Relaxed structures: TiZn2Si

In TiZn2Si, a fraction x of the Si atoms was replaced by Ge. Every composition used one cell of 12 atoms with 3 of these sites, and the atoms and the lattice relaxed.

TiZn2Si (C2/m), relaxed in r2SCAN (our DFT code):
{"group": "C2/m", "cell": {"a": 5.321, "b": 5.312, "c": 3.967, "beta": 90.05}, "sites": [["Si", "2b", 0, 0.5, 0], ["Ti", "2a", 0, 0, 0], ["Zn", "4f", 0.25, 0.25, 0.5]]}

TiZn2Si (C2/m), relaxed in PBEsol (our DFT code):
{"group": "C2/m", "cell": {"a": 5.29, "b": 5.282, "c": 3.947, "beta": 90.05}, "sites": [["Si", "2b", 0, 0.5, 0], ["Ti", "2a", 0, 0, 0], ["Zn", "4f", 0.25, 0.25, 0.5]]}

TiZn2Si (C2/m), relaxed in BEEF-vdW (VASP):
{"group": "C2/m", "cell": {"a": 5.369, "b": 5.36, "c": 4.03, "beta": 90.05}, "sites": [["Si", "2b", 0, 0.5, 0], ["Ti", "2a", 0, 0, 0], ["Zn", "4f", 0.25, 0.25, 0.5]]}

TiZn2Si (C2/m), relaxed in r2SCAN+D3(BJ)-ATM (our DFT code):
{"group": "C2/m", "cell": {"a": 5.299, "b": 5.291, "c": 3.95, "beta": 90.05}, "sites": [["Si", "2b", 0, 0.5, 0], ["Ti", "2a", 0, 0, 0], ["Zn", "4f", 0.25, 0.25, 0.5]]}

Ti3Zn6Si2Ge (C2/m), relaxed in PBEsol (our DFT code):
{"group": "C2/m", "cell": {"a": 9.552, "b": 5.31, "c": 6.629, "beta": 92.84}, "sites": [["Ge", "2d", 0, 0.5, 0.5], ["Si", "4i", 0.167, 0, 0.8318], ["Ti", "2c", 0, 0, 0.5], ["Ti", "4i", 0.1673, 0.5, 0.8353], ["Zn", "4f", 0.25, 0.25, 0.5], ["Zn", "8j", 0.0838, 0.248, 0.1639]]}

Ti3Zn6Si2Ge (C2/m), relaxed in BEEF-vdW (VASP):
{"group": "C2/m", "cell": {"a": 9.761, "b": 5.391, "c": 6.752, "beta": 93.32}, "sites": [["Ge", "2d", 0, 0.5, 0.5], ["Si", "4i", 0.1668, 0, 0.8318], ["Ti", "2c", 0, 0, 0.5], ["Ti", "4i", 0.1678, 0.5, 0.8363], ["Zn", "4f", 0.25, 0.25, 0.5], ["Zn", "8j", 0.0837, 0.2481, 0.164]]}

Ti3Zn6Si2Ge (C2/m), relaxed in r2SCAN+D3(BJ)-ATM (our DFT code):
{"group": "C2/m", "cell": {"a": 9.564, "b": 5.319, "c": 6.639, "beta": 92.78}, "sites": [["Ge", "2d", 0, 0.5, 0.5], ["Si", "4i", 0.167, 0, 0.8318], ["Ti", "2c", 0, 0, 0.5], ["Ti", "4i", 0.1673, 0.5, 0.8353], ["Zn", "4f", 0.25, 0.25, 0.5], ["Zn", "8j", 0.0838, 0.2479, 0.1638]]}

Ti3Zn6Si2Ge (C2/m), relaxed in HSE06 (our DFT code):
{"group": "C2/m", "cell": {"a": 9.665, "b": 5.353, "c": 6.701, "beta": 93.05}, "sites": [["Ge", "2d", 0, 0.5, 0.5], ["Si", "4i", 0.167, 0, 0.8321], ["Ti", "2c", 0, 0, 0.5], ["Ti", "4i", 0.1675, 0.5, 0.8356], ["Zn", "4f", 0.25, 0.25, 0.5], ["Zn", "8j", 0.0837, 0.2483, 0.1642]]}

Ti3Zn6Si2Ge (C2/m), relaxed in HSE12+SOC (our DFT code):
{"group": "C2/m", "cell": {"a": 9.651, "b": 5.345, "c": 6.692, "beta": 93.03}, "sites": [["Ge", "2d", 0, 0.5, 0.5], ["Si", "4i", 0.167, 0, 0.8321], ["Ti", "2c", 0, 0, 0.5], ["Ti", "4i", 0.1675, 0.5, 0.8356], ["Zn", "4f", 0.25, 0.25, 0.5], ["Zn", "8j", 0.0837, 0.2484, 0.1642]]}

Ti3Zn6SiGe2 (C2/m), relaxed in PBEsol (our DFT code):
{"group": "C2/m", "cell": {"a": 9.609, "b": 5.333, "c": 6.663, "beta": 92.96}, "sites": [["Ge", "4i", 0.1663, 0, 0.3353], ["Si", "2b", 0, 0.5, 0], ["Ti", "2a", 0, 0, 0], ["Ti", "4i", 0.1658, 0.5, 0.331], ["Zn", "4e", 0.25, 0.25, 0], ["Zn", "8j", 0.083, 0.252, 0.6696]]}

Ti3Zn6SiGe2 (C2/m), relaxed in BEEF-vdW (VASP):
{"group": "C2/m", "cell": {"a": 9.831, "b": 5.423, "c": 6.796, "beta": 93.42}, "sites": [["Ge", "4i", 0.1664, 0, 0.3353], ["Si", "2b", 0, 0.5, 0], ["Ti", "2a", 0, 0, 0], ["Ti", "4i", 0.1652, 0.5, 0.3299], ["Zn", "4e", 0.25, 0.25, 0], ["Zn", "8j", 0.0833, 0.2521, 0.6699]]}

TiZn2Ge (C2/m), relaxed in r2SCAN (our DFT code):
{"group": "C2/m", "cell": {"a": 5.402, "b": 5.39, "c": 4.037, "beta": 90.07}, "sites": [["Ge", "2b", 0, 0.5, 0], ["Ti", "2a", 0, 0, 0], ["Zn", "4f", 0.25, 0.25, 0.5]]}

TiZn2Ge (C2/m), relaxed in PBEsol (our DFT code):
{"group": "C2/m", "cell": {"a": 5.364, "b": 5.355, "c": 4.018, "beta": 90.07}, "sites": [["Ge", "2b", 0, 0.5, 0], ["Ti", "2a", 0, 0, 0], ["Zn", "4f", 0.25, 0.25, 0.5]]}

TiZn2Ge (C2/m), relaxed in BEEF-vdW (VASP):
{"group": "C2/m", "cell": {"a": 5.464, "b": 5.453, "c": 4.119, "beta": 90.08}, "sites": [["Ge", "2b", 0, 0.5, 0], ["Ti", "2a", 0, 0, 0], ["Zn", "4f", 0.25, 0.25, 0.5]]}

TiZn2Ge (C2/m), relaxed in r2SCAN+D3(BJ)-ATM (our DFT code):
{"group": "C2/m", "cell": {"a": 5.382, "b": 5.37, "c": 4.017, "beta": 90.06}, "sites": [["Ge", "2b", 0, 0.5, 0], ["Ti", "2a", 0, 0, 0], ["Zn", "4f", 0.25, 0.25, 0.5]]}
